Relaxed structures: Al2O3

Shear strain was applied to Al2O3 between [1-100] and [0001]. The strain is the decrease of the right angle between them, in hundredths of a radian. Only the atoms relaxed in the strained cells.

Al2O3 (R-3), +1.5% shear strain between [1-100] and [0001], relaxed in PBEsol (GPAW):
{"group": "P-1", "cell": {"a": 4.833, "b": 4.833, "c": 5.255, "alpha": 116.66, "beta": 90.0, "gamma": 120.0}, "sites": [["Al", "1a", 0, 0, 0], ["Al", "1f", 0.5, 0, 0.5], ["Al", "2i", 0.3063, 0.6132, 0.9201], ["O", "2i", 0.1082, 0.5029, 0.2256], ["O", "2i", 0.2802, 0.1726, 0.7752], ["O", "2i", 0.3943, 0.1143, 0.2245]]}

Al2O3 (R-3), +3% shear strain between [1-100] and [0001], relaxed in PBEsol (GPAW):
{"group": "P-1", "cell": {"a": 4.833, "b": 4.834, "c": 5.22, "alpha": 116.15, "beta": 90.0, "gamma": 120.0}, "sites": [["Al", "1a", 0, 0, 0], ["Al", "1f", 0.5, 0, 0.5], ["Al", "2i", 0.306, 0.613, 0.9201], ["O", "2i", 0.1076, 0.5015, 0.2262], ["O", "2i", 0.2813, 0.1747, 0.7753], ["O", "2i", 0.3931, 0.1124, 0.224]]}

Al2O3 (R-3), +4.5% shear strain between [1-100] and [0001], relaxed in PBEsol (GPAW):
{"group": "P-1", "cell": {"a": 4.833, "b": 4.834, "c": 5.184, "alpha": 115.63, "beta": 90.0, "gamma": 119.99}, "sites": [["Al", "1a", 0, 0, 0], ["Al", "1f", 0.5, 0, 0.5], ["Al", "2i", 0.3057, 0.6128, 0.9201], ["O", "2i", 0.107, 0.5, 0.2268], ["O", "2i", 0.2823, 0.1769, 0.7753], ["O", "2i", 0.392, 0.1105, 0.2235]]}
